Relaxed structures: LuVO4

Films of LuVO4 with (101) faces were cut to different thicknesses. Each has the bulk's composition, and bare surfaces. The in-plane lattice was held at the bulk's, and all atoms relaxed.

The (101) surface of LuVO4 (I41/a), 4.5 Å film, relaxed in r2SCAN+rVV10:
12
Lattice="4.9555 0 0 -2.4777 6.0056 0 0 0 16.3846" pbc="T T F"
O 3.314 0.785 6.159
O -0.183 4.097 6.17
Lu -0.143 2.144 6.993
V -0.025 5.587 6.985
O 0.824 0.169 7.386
O 1.82 2.733 7.886
O 0.657 5.316 8.499
O 4.132 1.875 8.999
V 2.503 2.463 9.399
Lu -2.335 5.906 9.391
O 1.642 1.259 10.225
O 2.661 3.952 10.215

The (101) surface of LuVO4 (I41/a), 9.0 Å film, relaxed in r2SCAN+rVV10:
24
Lattice="4.9555 0 0 -2.4777 6.0056 0 0 0 20.8973" pbc="T T F"
O 3.439 0.224 6.367
O -0.511 3.928 6.747
Lu -0.109 1.822 6.917
O 1.895 2.901 7.15
V 0.016 5.353 7.476
O 1.051 0.266 7.862
O 3.669 1.63 8.652
V 2.41 2.822 8.744
O 0.813 4.982 8.995
O 3.199 4.116 9.61
O 1.076 2.277 9.655
Lu -0.006 0.225 9.947
Lu 0.006 3.863 10.95
O 3.88 1.81 11.243
O -0.721 5.977 11.287
O 1.664 5.111 11.903
V 2.546 1.266 12.154
O 1.287 2.457 12.246
O -1.051 3.821 13.035
V 2.462 4.741 13.421
O 3.061 1.186 13.748
Lu 0.109 2.266 13.981
O 0.511 0.16 14.151
O 1.516 3.863 14.531

The (101) surface of LuVO4 (I41/a), 13.5 Å film, relaxed in r2SCAN+rVV10:
36
Lattice="4.9555 0 0 -2.4777 6.0056 0 0 0 25.4101" pbc="T T F"
O 3.444 0.244 6.327
O -0.51 3.949 6.682
Lu -0.101 1.842 6.846
O 1.871 2.928 7.21
V 0.022 5.364 7.437
O 1.07 0.307 7.824
O 3.732 1.667 8.598
V 2.439 2.818 8.779
O 0.81 5.008 8.955
O 3.245 4.142 9.557
O 1.138 2.282 9.769
Lu -0.002 0.245 9.889
Lu -0.016 3.809 10.996
O 3.735 1.818 11.145
O -0.742 5.971 11.345
O 1.716 5.104 11.709
V 2.476 1.295 12.168
O 1.204 2.416 12.446
O -1.204 3.716 12.964
V 2.48 4.836 13.242
O 3.24 1.027 13.701
O 0.742 0.161 14.065
O 1.221 4.313 14.265
Lu 0.016 2.322 14.414
Lu 0.002 5.887 15.521
O -1.138 3.85 15.641
O 1.711 1.99 15.854
O 4.146 1.123 16.455
V 2.517 3.314 16.631
O 1.223 4.465 16.813
O -1.07 5.824 17.586
V -0.021 0.768 17.973
O 3.084 3.204 18.2
Lu 0.101 4.29 18.564
O 0.51 2.182 18.728
O 1.511 5.888 19.083
